Relaxed structures: C28H18N6

In C28H18N6, every N atom was replaced by P or As. Each began in the structure of C28H18N6, and the atoms and the lattice relaxed within its symmetry.

C28H18N6 (P-1), relaxed in HSE06+D3 (VASP):
{"group": "P-1", "cell": {"a": 7.028, "b": 8.473, "c": 9.915, "alpha": 75.37, "beta": 73.48, "gamma": 67.47}, "sites": [["C", "2i", 0.0022, 0.1301, 0.6492], ["C", "2i", 0.0187, 0.6942, 0.389], ["C", "2i", 0.0338, 0.4163, 0.4844], ["C", "2i", 0.0774, 0.9315, 0.212], ["C", "2i", 0.1187, 0.5838, 0.2828], ["C", "2i", 0.1756, 0.8213, 0.1094], ["C", "2i", 0.1956, 0.6478, 0.1431], ["C", "2i", 0.3054, 0.6292, 0.7712], ["C", "2i", 0.3175, 0.278, 0.882], ["C", "2i", 0.4023, 0.5613, 0.634], ["C", "2i", 0.4157, 0.2556, 0.7387], ["C", "2i", 0.4514, 0.382, 0.6237], ["C", "2i", 0.4527, 0.6689, 0.5138], ["C", "2i", 0.4878, 0.0805, 0.7188], ["H", "2i", 0.0677, 0.0658, 0.1805], ["H", "2i", 0.0788, 0.0448, 0.5701], ["H", "2i", 0.1495, 0.6179, 0.8171], ["H", "2i", 0.2161, 0.311, 0.2972], ["H", "2i", 0.2359, 0.874, 0.0013], ["H", "2i", 0.266, 0.5634, 0.0638], ["H", "2i", 0.2921, 0.7644, 0.7551], ["H", "2i", 0.4041, 0.5578, 0.8491], ["H", "2i", 0.4215, 0.8016, 0.5228], ["N", "2i", 0.1223, 0.4174, 0.3419], ["N", "2i", 0.2385, 0.2842, 0.001], ["N", "2i", 0.4488, 0.0629, 0.2966]]}

C28H18N6 (P-1), relaxed in r2SCAN+D3(BJ) (our DFT code):
{"group": "P-1", "cell": {"a": 6.854, "b": 8.471, "c": 9.769, "alpha": 75.99, "beta": 74.59, "gamma": 67.17}, "sites": [["C", "2i", 0.0051, 0.1289, 0.646], ["C", "2i", 0.016, 0.6954, 0.3906], ["C", "2i", 0.0329, 0.4161, 0.483], ["C", "2i", 0.0723, 0.9333, 0.2141], ["C", "2i", 0.1124, 0.5862, 0.2811], ["C", "2i", 0.1682, 0.824, 0.109], ["C", "2i", 0.1869, 0.6506, 0.1407], ["C", "2i", 0.3133, 0.6311, 0.7737], ["C", "2i", 0.3179, 0.283, 0.8862], ["C", "2i", 0.4062, 0.5621, 0.6351], ["C", "2i", 0.4143, 0.2584, 0.7424], ["C", "2i", 0.4508, 0.384, 0.6248], ["C", "2i", 0.4572, 0.6687, 0.5133], ["C", "2i", 0.4867, 0.0834, 0.722], ["H", "2i", 0.0633, 0.0671, 0.184], ["H", "2i", 0.081, 0.0443, 0.5653], ["H", "2i", 0.1541, 0.6217, 0.8209], ["H", "2i", 0.2089, 0.3135, 0.2908], ["H", "2i", 0.2275, 0.8769, 0.0004], ["H", "2i", 0.2539, 0.5671, 0.0597], ["H", "2i", 0.3012, 0.7659, 0.7575], ["H", "2i", 0.4175, 0.5582, 0.8516], ["H", "2i", 0.4296, 0.8008, 0.5226], ["N", "2i", 0.116, 0.4193, 0.3385], ["N", "2i", 0.2392, 0.2914, 0.0063], ["N", "2i", 0.447, 0.0597, 0.2962]]}

C28H18P6 (P-1), relaxed in rVV10 (our DFT code) (doubtful: it relaxed to a cell whose proportions differ from the given one's by over 8%):
{"group": "P-1", "cell": {"a": 8.31, "b": 9.069, "c": 10.142, "alpha": 108.98, "beta": 99.19, "gamma": 113.89}, "sites": [["C", "2i", 0.0279, 0.965, 0.7691], ["C", "2i", 0.0361, 0.4353, 0.6063], ["C", "2i", 0.0531, 0.8941, 0.8697], ["C", "2i", 0.0607, 0.3556, 0.712], ["C", "2i", 0.0848, 0.2737, 0.1522], ["C", "2i", 0.1215, 0.6686, 0.5214], ["C", "2i", 0.1339, 0.1302, 0.3549], ["C", "2i", 0.1631, 0.61, 0.6283], ["C", "2i", 0.2459, 0.3714, 0.2769], ["C", "2i", 0.2719, 0.2995, 0.3792], ["C", "2i", 0.3392, 0.7348, 0.7561], ["C", "2i", 0.4004, 0.7077, 0.877], ["C", "2i", 0.4467, 0.4193, 0.5009], ["C", "2i", 0.4656, 0.8989, 0.7665], ["H", "2i", 0.0542, 0.7817, 0.3314], ["H", "2i", 0.0607, 0.432, 0.8214], ["H", "2i", 0.0654, 0.3261, 0.0716], ["H", "2i", 0.1357, 0.0965, 0.7886], ["H", "2i", 0.153, 0.0753, 0.4336], ["H", "2i", 0.18, 0.9708, 0.9663], ["H", "2i", 0.1939, 0.3538, 0.7306], ["H", "2i", 0.218, 0.8041, 0.54], ["H", "2i", 0.3749, 0.7011, 0.3935], ["P", "2i", 0.3801, 0.9064, 0.2028], ["P", "2i", 0.451, 0.5896, 0.3306], ["P", "2i", 0.4922, 0.7094, 0.0287]]}

C28H18P6 (P-1), relaxed in r2SCAN+D3(BJ) (our DFT code):
{"group": "P-1", "cell": {"a": 8.507, "b": 9.334, "c": 9.753, "alpha": 110.01, "beta": 98.3, "gamma": 114.23}, "sites": [["C", "2i", 0.0134, 0.9622, 0.7624], ["C", "2i", 0.0486, 0.4404, 0.6069], ["C", "2i", 0.0503, 0.8959, 0.8635], ["C", "2i", 0.0772, 0.2681, 0.1559], ["C", "2i", 0.0864, 0.3661, 0.7131], ["C", "2i", 0.1104, 0.6649, 0.5201], ["C", "2i", 0.1502, 0.1339, 0.3597], ["C", "2i", 0.1638, 0.6113, 0.6272], ["C", "2i", 0.2401, 0.3667, 0.2787], ["C", "2i", 0.2782, 0.2996, 0.3818], ["C", "2i", 0.3394, 0.7379, 0.7539], ["C", "2i", 0.4093, 0.7186, 0.8786], ["C", "2i", 0.4529, 0.4213, 0.5021], ["C", "2i", 0.4557, 0.8967, 0.7596], ["H", "2i", 0.0195, 0.7702, 0.332], ["H", "2i", 0.0484, 0.3173, 0.075], ["H", "2i", 0.0884, 0.4378, 0.829], ["H", "2i", 0.1135, 0.0909, 0.7803], ["H", "2i", 0.178, 0.9733, 0.959], ["H", "2i", 0.1787, 0.0822, 0.4384], ["H", "2i", 0.1979, 0.7976, 0.5382], ["H", "2i", 0.219, 0.3722, 0.7271], ["H", "2i", 0.36, 0.6874, 0.3979], ["P", "2i", 0.402, 0.9142, 0.2151], ["P", "2i", 0.4322, 0.5796, 0.3276], ["P", "2i", 0.4917, 0.271, 0.9651]]}
